RuWO5 (P4/nmm)

This crystal was built from TiWO5 (I4mm; itself made from Ta2O5 by substitution) by replacing Ti by Sn, then replacing Sn by Ru, then rearranging the Ru and W atoms into a pattern of space group P4/nmm.

The DFT code relaxed the cell in PBEsol, with the DFT code's soft PAW datasets, plane waves to 420 eV, Gaussian smearing of 0.1 eV. That geometry also served for the hybrid HSE06. A copy was also relaxed with the machine-learned potential MACE-MPA-0.

Computing times, on virtual CPUs of a shared Intel Xeon (Granite Rapids) server
Method | k-points | One run
PBEsol | 6×6×4 | 86 s on 4 CPUs
r2SCAN | 6×6×4 | 3.9 min on 2 CPUs
HSE06 | 3×3×2 | 6.2 min on 2 CPUs
MACE-MPA-0 | n/a | under 1 s on 1 CPU
One run is the wall time to compute the 14-atom cell from scratch, at fixed geometry with those k-points, plus any analysis of its bands, orbitals and charges, which differs between methods.

The cell's proportions changed by 26% as it relaxed. The density of states is a broadened average over interpolated bands, and can be 20% or more from the value at the Fermi level itself. The spins were started parallel, and another order may lie lower.

The crystal is tetragonal (P4/nmm). Its primitive cell in fractional coordinates:
a, b, c = 5.171, 5.171, 10.859 Å; α, β, γ = 90°, 90°, 90°
O 0 0 0.955
O 0.5 0.5 0.5524
O 0.25 0.75 0.7537
O 0.75 0.25 0.2537
O 0.75 0.25 0.7537
O 0.25 0.75 0.2537
O 0.25 0.25 0.2537
O 0.75 0.75 0.7537
O 0.25 0.25 0.7537
O 0.75 0.75 0.2537
Ru 0 0 0.2527
Ru 0.5 0.5 0.2546
W 0.5 0.5 0.7088
W 0 0 0.7985

Property | Method and value
Formation energy (eV/atom) | PBEsol gives −1.440
Spin moment per atom (μB) | PBEsol gives 0.03, HSE06 gives 0.10
Volume per atom (Å³) | PBEsol gives 20.74, MACE-MPA-0 gives 19.22
Bulk modulus (GPa) | MACE-MPA-0 gives 88
Density of states within 0.4 eV of E_F (states/eV per atom) | PBEsol gives 0.35

It has no band gap in PBEsol.

At 0 K, MACE-MPA-0 finds it unstable, with imaginary vibration at the zone centre (down to 113i cm⁻¹).